Relaxed structures: Mo3W3Si2

Biaxial strain was applied to Mo3W3Si2 in the (0001) plane. Positive strain is tensile. Indices refer to the conventional cell of the ordered crystal (R32). On the cubic axes of the simpler crystal in which Mo and W aren't told apart, (0001) is of the type {111}. The atoms and the rest of the lattice relaxed, so that the only stress is the imposed one.

Mo3W3Si2 (R32), relaxed in HSEsol+SOC:
{"group": "R32", "cell": {"a": 6.867, "c": 8.411}, "sites": [["Mo", "9d", 0, 0.7488, 0], ["Si", "6c", 0, 0, 0.2478], ["W", "9e", 0, 0.2485, 0.5]]}

Mo3W3Si2 (R32), -1% biaxial strain in the (0001) plane, relaxed in r2SCAN:
{"group": "R32", "cell": {"a": 6.859, "c": 8.56}, "sites": [["Mo", "9e", 0, 0.7488, 0.5], ["Si", "6c", 0, 0, 0.2515], ["W", "9d", 0, 0.2491, 0]]}

Mo3W3Si2 (R32), -1% biaxial strain in the (0001) plane, relaxed in PBEsol:
{"group": "R32", "cell": {"a": 6.833, "c": 8.529}, "sites": [["Mo", "9e", 0, 0.7489, 0.5], ["Si", "6c", 0, 0, 0.2517], ["W", "9d", 0, 0.2492, 0]]}

Mo3W3Si2 (R32), -1% biaxial strain in the (0001) plane, relaxed in HSE06:
{"group": "R32", "cell": {"a": 6.834, "c": 8.53}, "sites": [["Mo", "9e", 0, 0.7486, 0.5], ["Si", "6c", 0, 0, 0.2521], ["W", "9d", 0, 0.2489, 0]]}

Mo3W3Si2 (R32), -1% biaxial strain in the (0001) plane, relaxed in HSEsol+SOC:
{"group": "R32", "cell": {"a": 6.799, "c": 8.485}, "sites": [["Mo", "9e", 0, 0.7486, 0.5], ["Si", "6c", 0, 0, 0.2521], ["W", "9d", 0, 0.2488, 0]]}

Mo3W3Si2 (R32), +1% biaxial strain in the (0001) plane, relaxed in r2SCAN:
{"group": "R32", "cell": {"a": 6.998, "c": 8.412}, "sites": [["Mo", "9d", 0, 0.7492, 0], ["Si", "6c", 0, 0, 0.2484], ["W", "9e", 0, 0.2485, 0.5]]}

Mo3W3Si2 (R32), +1% biaxial strain in the (0001) plane, relaxed in PBEsol:
{"group": "R32", "cell": {"a": 6.971, "c": 8.378}, "sites": [["Mo", "9d", 0, 0.7493, 0], ["Si", "6c", 0, 0, 0.2481], ["W", "9e", 0, 0.2486, 0.5]]}

Mo3W3Si2 (R32), +1% biaxial strain in the (0001) plane, relaxed in HSE06:
{"group": "R32", "cell": {"a": 6.972, "c": 8.383}, "sites": [["Mo", "9d", 0, 0.749, 0], ["Si", "6c", 0, 0, 0.2477], ["W", "9e", 0, 0.2483, 0.5]]}

Mo3W3Si2 (R32), +1% biaxial strain in the (0001) plane, relaxed in HSEsol+SOC:
{"group": "R32", "cell": {"a": 6.936, "c": 8.339}, "sites": [["Mo", "9d", 0, 0.749, 0], ["Si", "6c", 0, 0, 0.2477], ["W", "9e", 0, 0.2482, 0.5]]}

Mo3W3Si2 (R32), +2% biaxial strain in the (0001) plane, relaxed in r2SCAN:
{"group": "R32", "cell": {"a": 7.067, "c": 8.343}, "sites": [["Mo", "9d", 0, 0.7495, 0], ["Si", "6c", 0, 0, 0.2484], ["W", "9e", 0, 0.2482, 0.5]]}

Mo3W3Si2 (R32), +2% biaxial strain in the (0001) plane, relaxed in PBEsol:
{"group": "R32", "cell": {"a": 7.04, "c": 8.307}, "sites": [["Mo", "9d", 0, 0.7496, 0], ["Si", "6c", 0, 0, 0.2481], ["W", "9e", 0, 0.2482, 0.5]]}

Mo3W3Si2 (R32), +2% biaxial strain in the (0001) plane, relaxed in HSE06:
{"group": "R32", "cell": {"a": 7.041, "c": 8.314}, "sites": [["Mo", "9d", 0, 0.7492, 0], ["Si", "6c", 0, 0, 0.2476], ["W", "9e", 0, 0.248, 0.5]]}

Mo3W3Si2 (R32), +2% biaxial strain in the (0001) plane, relaxed in HSEsol+SOC:
{"group": "R32", "cell": {"a": 7.005, "c": 8.269}, "sites": [["Mo", "9d", 0, 0.7492, 0], ["Si", "6c", 0, 0, 0.2476], ["W", "9e", 0, 0.2479, 0.5]]}

Mo3W3Si2 (R32), +2% biaxial strain in the (0001) plane, other dimensions held, relaxed in r2SCAN:
{"group": "R32", "cell": {"a": 7.067, "c": 8.484}, "sites": [["Mo", "9d", 0, 0.7491, 0], ["Si", "6c", 0, 0, 0.2483], ["W", "9e", 0, 0.2483, 0.5]]}

Mo3W3Si2 (R32), +2% biaxial strain in the (0001) plane, other dimensions held, relaxed in PBEsol:
{"group": "R32", "cell": {"a": 7.04, "c": 8.452}, "sites": [["Mo", "9d", 0, 0.7492, 0], ["Si", "6c", 0, 0, 0.248], ["W", "9e", 0, 0.2484, 0.5]]}

Mo3W3Si2 (R32), +2% biaxial strain in the (0001) plane, other dimensions held, relaxed in HSE06:
{"group": "R32", "cell": {"a": 7.041, "c": 8.455}, "sites": [["Mo", "9d", 0, 0.7489, 0], ["Si", "6c", 0, 0, 0.2476], ["W", "9e", 0, 0.2481, 0.5]]}

Mo3W3Si2 (R32), +2% biaxial strain in the (0001) plane, other dimensions held, relaxed in HSEsol+SOC:
{"group": "R32", "cell": {"a": 7.005, "c": 8.411}, "sites": [["Mo", "9d", 0, 0.7489, 0], ["Si", "6c", 0, 0, 0.2475], ["W", "9e", 0, 0.248, 0.5]]}
